Relaxed structures: GaIn3P3As

In GaIn3P3As, a fraction x of the P atoms was replaced by Sb. Every composition used one cell of 16 atoms with 6 of these sites, and the atoms and the lattice relaxed.

GaIn3P3As (Pm), relaxed in r2SCAN (VASP):
{"group": "Pm", "cell": {"a": 7.16, "b": 4.124, "c": 7.176, "beta": 109.51}, "sites": [["As", "1a", 0.8799, 0, 0.6414], ["Ga", "1a", 0.0036, 0, 0.0065], ["In", "1a", 0.494, 0, 0.4968], ["In", "1b", 0.003, 0.5, 0.4943], ["In", "1b", 0.4999, 0.5, 0.0004], ["P", "1a", 0.3593, 0, 0.12], ["P", "1b", 0.3756, 0.5, 0.6258], ["P", "1b", 0.8848, 0.5, 0.1149]]}

GaIn3SbP2As (Cm), relaxed in PBEsol (VASP):
{"group": "Cm", "cell": {"a": 14.648, "b": 8.472, "c": 8.463, "beta": 125.12}, "sites": [["As", "4b", 0.1304, 0.2498, 0.6414], ["Ga", "4b", 0.2467, 0.2625, 0.0024], ["In", "2a", 0.0013, 0, 0.4878], ["In", "2a", 0.0026, 0.5, 0.5137], ["In", "2a", 0.0063, 0, 0.0174], ["In", "2a", 0.0066, 0.5, 0.9955], ["In", "4b", 0.245, 0.2365, 0.4896], ["P", "2a", 0.3647, 0.5, 0.1144], ["P", "2a", 0.3751, 0, 0.626], ["P", "4b", 0.1297, 0.2504, 0.1189], ["Sb", "2a", 0.3661, 0, 0.1161], ["Sb", "2a", 0.3735, 0.5, 0.6246]]}

GaIn3Sb2PAs (Pm), relaxed in r2SCAN (VASP):
{"group": "Pm", "cell": {"a": 7.563, "b": 4.373, "c": 7.581, "beta": 109.82}, "sites": [["As", "1a", 0.8808, 0, 0.6414], ["Ga", "1a", 0.0161, 0, 0.9966], ["In", "1a", 0.5057, 0, 0.483], ["In", "1b", 0.4868, 0.5, 0.012], ["In", "1b", 0.9898, 0.5, 0.5086], ["P", "1a", 0.3604, 0, 0.118], ["Sb", "1b", 0.3762, 0.5, 0.6243], ["Sb", "1b", 0.8842, 0.5, 0.1161]]}

GaIn3Sb2PAs (Pm), relaxed in PBEsol (VASP):
{"group": "Pm", "cell": {"a": 7.528, "b": 4.353, "c": 7.547, "beta": 109.81}, "sites": [["As", "1a", 0.8807, 0, 0.6414], ["Ga", "1a", 0.0159, 0, 0.9969], ["In", "1a", 0.5057, 0, 0.4823], ["In", "1b", 0.4868, 0.5, 0.0124], ["In", "1b", 0.9899, 0.5, 0.5084], ["P", "1a", 0.3604, 0, 0.1178], ["Sb", "1b", 0.3765, 0.5, 0.6245], ["Sb", "1b", 0.884, 0.5, 0.1162]]}

Ga2In6Sb5PAs2 (Cm), relaxed in PBEsol (VASP):
{"group": "Cm", "cell": {"a": 15.268, "b": 8.823, "c": 8.797, "beta": 125.15}, "sites": [["As", "2a", 0.1195, 0.5, 0.8791], ["As", "2a", 0.1224, 0, 0.8839], ["Ga", "2a", 0.0033, 0, 0.9942], ["Ga", "2a", 0.0099, 0.5, 0.0145], ["In", "2a", 0.0066, 0, 0.5175], ["In", "2a", 0.0104, 0.5, 0.5055], ["In", "4b", 0.2414, 0.2522, 0.9908], ["In", "4b", 0.2428, 0.2645, 0.4932], ["P", "2a", 0.1195, 0.5, 0.359], ["Sb", "2a", 0.1213, 0, 0.3614], ["Sb", "4b", 0.3756, 0.2501, 0.3754], ["Sb", "4b", 0.3836, 0.2501, 0.883]]}

GaIn3Sb3As (Pm), relaxed in r2SCAN (VASP):
{"group": "Pm", "cell": {"a": 7.764, "b": 4.485, "c": 7.787, "beta": 109.56}, "sites": [["As", "1a", 0.3609, 0, 0.1192], ["Ga", "1a", 0.014, 0, 0.0065], ["In", "1a", 0.4948, 0, 0.4842], ["In", "1b", 0.4911, 0.5, 0.0085], ["In", "1b", 0.9989, 0.5, 0.4989], ["Sb", "1a", 0.8796, 0, 0.6402], ["Sb", "1b", 0.3766, 0.5, 0.6256], ["Sb", "1b", 0.884, 0.5, 0.1168]]}

GaIn3Sb3As (Pm), relaxed in PBEsol (VASP):
{"group": "Pm", "cell": {"a": 7.727, "b": 4.464, "c": 7.751, "beta": 109.55}, "sites": [["As", "1a", 0.3613, 0, 0.1192], ["Ga", "1a", 0.0141, 0, 0.0065], ["In", "1a", 0.4947, 0, 0.4843], ["In", "1b", 0.4915, 0.5, 0.0089], ["In", "1b", 0.9986, 0.5, 0.4986], ["Sb", "1a", 0.8793, 0, 0.6402], ["Sb", "1b", 0.3766, 0.5, 0.6259], ["Sb", "1b", 0.8839, 0.5, 0.1165]]}
